Monoclinic Sc4SnSbTe2 from first principles

Sc4SnSbTe2 was derived from Sc4GeAsTe2 (P2/m) by replacing Ge by Sn, then replacing As by Sb.

Method
We optimised the atoms and lattice with plane-wave r2SCAN in our DFT code, keeping the symmetry. For comparison we relaxed it with PBEsol (our DFT code) and the machine-learned potential MACE-MPA-0.

Computing times, on virtual CPUs of a shared AMD EPYC server
Method | k-points | One run
r2SCAN (our DFT code) | 5×9×5 | 70 s on 1 CPU
PBEsol (our DFT code) | 5×9×5 | 48 s on 1 CPU
r2SCAN+D3(BJ)-ATM+SOC (our DFT code) | 5×9×5 | 1.7 min on 2 CPUs
r2SCAN-L (VASP) | 5×9×5 | not given
HSE06 (our DFT code) | 4×7×4 | 46 s on 4 CPUs
MACE-MPA-0 | n/a | under 1 s on 1 CPU
One run is the wall time to compute the 8-atom cell from scratch, at fixed geometry with those k-points, plus any analysis of its bands, orbitals and charges, which differs between methods.

The density of states is a broadened average over interpolated bands, and can be 20% or more from the value at the Fermi level itself.

Structure
The crystal is monoclinic (P2/m). Its primitive cell in extended XYZ format, in Å:
8
Lattice="7.2147 0 -0.0048 0 4.1616 0 -2.3994 0 6.8347" pbc="T T T"
Sc -0.019 0 5.22
Sc 4.835 0 1.61
Sc 1.185 2.081 1.615
Sc 3.63 2.081 5.214
Sn 0 0 0
Sb 3.607 2.081 -0.002
Te -1.2 2.081 3.417
Te 2.408 0 3.415

Properties
Property | Method and value
Formation energy (eV/atom) | r2SCAN gives −1.156, PBEsol gives −1.029, MACE-MPA-0 gives −0.983
Volume per atom (Å³) | r2SCAN gives 25.65, PBEsol gives 24.57, MACE-MPA-0 gives 25.76
Bulk modulus (GPa) | MACE-MPA-0 gives 60
Density of states at E_F (states/eV per atom) | r2SCAN gives 0.32, PBEsol gives 0.34

It has no band gap in r2SCAN, and the states at the Fermi level are mainly Sc d. It has none in HSE06 either.

Stability
At 0 K, MACE-MPA-0 finds no imaginary vibration in a supercell of 16 atoms.